Relaxed structures: NiS

The amount of Cu in NiS was varied, by putting it in place of one Ni atom in cells of 36, 24 and 12 atoms. In each cell the atoms and the lattice relaxed.

Cu substituting for Ni in NiS (P63/mmc), 5.56% Cu, relaxed in PBEsol (VASP):
{"group": "R-3m", "cell": {"a": 10.252, "c": 15.237}, "sites": [["Cu", "3a", 0, 0, 0], ["Ni", "3b", 0, 0, 0.5], ["Ni", "6c", 0, 0, 0.1652], ["Ni", "6c", 0, 0, 0.3326], ["Ni", "18f", 0, 0.3339, 0], ["Ni", "18g", 0, 0.3335, 0.5], ["S", "18h", 0.1065, 0.5533, 0.5818], ["S", "18h", 0.1109, 0.2219, 0.5829], ["S", "18h", 0.111, 0.2219, 0.2497]]}

Cu substituting for Ni in NiS (P63/mmc), 8.33% Cu, relaxed in PBEsol (VASP):
{"group": "P-31m", "cell": {"a": 5.926, "c": 10.162}, "sites": [["Cu", "1a", 0, 0, 0], ["Ni", "1b", 0, 0, 0.5], ["Ni", "2c", "1/3", "2/3", 0], ["Ni", "2d", "1/3", "2/3", 0.5], ["Ni", "2e", 0, 0, 0.2472], ["Ni", "4h", "1/3", "2/3", 0.2523], ["S", "6k", 0, 0.3308, 0.6243], ["S", "6k", 0, 0.3421, 0.1288]]}

Cu substituting for Ni in NiS (P63/mmc), 16.7% Cu, relaxed in PBEsol (VASP):
{"group": "R-3", "cell": {"a": 5.954, "c": 15.254}, "sites": [["Cu", "3a", 0, 0, 0], ["Ni", "3b", 0, 0, 0.5], ["Ni", "6c", 0, 0, 0.1631], ["Ni", "6c", 0, 0, 0.3325], ["S", "18f", 0.0027, 0.6578, 0.9145]]}

Cu substituting for Ni in NiS (P63/mmc), 16.7% Cu, relaxed in LDA (Quantum ESPRESSO):
{"group": "R-3", "cell": {"a": 5.912, "c": 15.049}, "sites": [["Cu", "3b", 0, 0, 0.5], ["Ni", "3a", 0, 0, 0], ["Ni", "6c", 0, 0, 0.1675], ["Ni", "6c", 0, 0, 0.3371], ["S", "18f", 0.0027, 0.3449, 0.4146]]}

Cu substituting for Ni in NiS (P63/mmc), 16.7% Cu, relaxed in r2SCAN (VASP):
{"group": "R-3", "cell": {"a": 5.962, "c": 15.695}, "sites": [["Cu", "3a", 0, 0, 0], ["Ni", "3b", 0, 0, 0.5], ["Ni", "6c", 0, 0, 0.1631], ["Ni", "6c", 0, 0, 0.3327], ["S", "18f", 0.003, 0.6576, 0.9146]]}
